Crystal record: HgHfI6 (R-3)

HgHfI6 was built from HgHfCl6 (R-3) by replacing Cl by I.

The geometry is from PBEsol (our DFT code, 420 eV cutoff) under symmetry constraints. Single-point runs followed with the hybrid HSE06 (our DFT code). Values from the machine-learned potential SevenNet-0+D3(BJ) follow a separate relaxation.

Computing times, on virtual CPUs of a shared AMD EPYC server
Method | k-points | One run
PBEsol (our DFT code) | 5×5×5 | 49 s on 1 CPU
r2SCAN (our DFT code) | 5×5×5 | 41 s on 1 CPU
rMGGAC (VASP) | 5×5×5 | not given
HSE06 (our DFT code) | 3×3×3 | 51 s on 2 CPUs
r2SCAN0 (our DFT code) | 3×3×3 | 73 s on 2 CPUs
SevenNet-0+D3(BJ) | n/a | under 1 s on 1 CPU
One run is the wall time to compute the 8-atom cell from scratch, at fixed geometry with those k-points, plus any analysis of its bands, orbitals and charges, which differs between methods.

A machine-learned potential finds that this structure, once disturbed, distorts and gains at least 63 meV per atom. Spin-orbit coupling is left out of the properties listed below, though the crystal holds Hg and I. The formation energy's elemental references include the I2 molecule.

{"space_group": "R-3 (No. 148, hexagonal axes)", "abc_angstrom": [7.167, 7.167, 19.624], "angles": [90, 90, 120], "sites": [["I", "18f", 0.0014, 0.3496, 0.0857], ["Hf", "3b", 0, 0, 0.5], ["Hg", "3a", 0, 0, 0]]}

Band gap (eV): PBEsol gives 0.78, HSE06 gives 1.46
Formation energy (eV/atom): PBEsol gives −0.832, SevenNet-0+D3(BJ) gives −0.984
Volume per atom (Å³): PBEsol gives 36.37, SevenNet-0+D3(BJ) gives 36.80
Bulk modulus (GPa): PBEsol gives 20, SevenNet-0+D3(BJ) gives 23
Harmonic-mean electron mass (m_e): PBEsol gives 1.106

In PBEsol the gap is indirect; the valence edge is mainly I p; the conduction edge is mainly I p, Hf d and Hg s. r2SCAN0 typically makes a semiconductor's gap 0.7 eV too wide. The hybrid r2SCAN0 in our DFT code disagrees on the band gap, giving 2.27 eV.

At 0 K, PBEsol finds a vibration that is very soft or unstable, though local-orbital LDA in the program SIESTA finds no imaginary vibration at the zone centre.